Crystal record: Ta2Co7 (C2/m)

Ta2Co7 was derived from Hf2Co7 (C2/m) by replacing Hf by Ta.

Structure relaxed by r2SCAN in our DFT code. Relaxed separately: the hybrid HSE06 (our DFT code) and PBEsol (our DFT code).

Computing times, on virtual CPUs of a shared AMD EPYC server
Method | k-points | One run
r2SCAN (our DFT code) | 9×9×6 | 3.9 min on 2 CPUs
r2SCAN (VASP) | 9×9×6 | not given
PBEsol (our DFT code) | 9×9×6 | 2.9 min on 1 CPU
rMS-RPBEl (VASP) | 9×9×6 | not given
r2SCAN+rVV10 (our DFT code) | 9×9×6 | 1.7 min on 2 CPUs
HSEsol (our DFT code) | 9×9×6 | 2.3 min on 16 CPUs
HSE06 (our DFT code) | 9×9×6 | 95 s on 16 CPUs
PBEsol+DMFT (w2dynamics) | 10×10×10 | not given
One run is the wall time to compute the 9-atom cell from scratch, at fixed geometry with those k-points, plus any analysis of its bands, orbitals and charges, which differs between methods. DMFT's k-points and times are for primitive cells, which can have fewer atoms, and one run covers its bands and all the iterations of its loop.

To within 0.02 Å, the relaxed crystal has the higher symmetry Fmmm. In a test of crystals so near a higher symmetry, about one in twenty had stopped over 1 meV per atom short of its minimum. r2SCAN tends to overstate a metal's moments. HSE06 tends to make a metal's bands too wide and its moments too large, so a GGA is often nearer to measurement. The density of states is a broadened average over interpolated bands, and can be 20% or more from the value at the Fermi level itself. The spins were started parallel, and another order may lie lower.

Property | Method and value
Formation energy (eV/atom) | r2SCAN gives −0.108, PBEsol gives −0.182
Spin moment per atom (μB) | r2SCAN gives 1.02, HSE06 gives 1.34, PBEsol gives 0.69
Volume per atom (Å³) | r2SCAN gives 12.08, PBEsol gives 11.65
Density of states at E_F (states/eV per atom) | r2SCAN gives 0.95, HSE06 gives 0.37, PBEsol gives 1.34
Highest phonon at Γ (cm⁻¹) | PBEsol gives 419

It has no band gap in r2SCAN, and the states at the Fermi level are mainly Co d. It has none in HSEsol or HSE06 either. Dynamical mean-field theory (PBEsol+DMFT in w2dynamics; U = 7.3 eV and J = 0.88 eV on Co d) describes the paramagnet at 600 K. Such results depend on U and J. The paramagnet is a Fermi liquid. It has a mass enhancement of 1.8 and no large unscreened d moment.

At 0 K, PBEsol finds no imaginary vibration at the zone centre.

The crystal is monoclinic (C2/m). Its primitive cell in extended XYZ format, in Å:
9
Lattice="2.2158 4.1237 0.0858 2.2158 -4.1237 0.0858 -1.987 0 -6.0285" pbc="T T T"
Co 1.222 0 -2.928
Co 0.114 2.062 -2.971
Co 0.114 -2.062 -2.971
Co 1.304 -1.338 -5.037
Co 1.141 1.338 -0.82
Co 1.141 -1.338 -0.82
Co 1.304 1.338 -5.037
Ta -0.933 0 -4.583
Ta 3.378 0 -1.274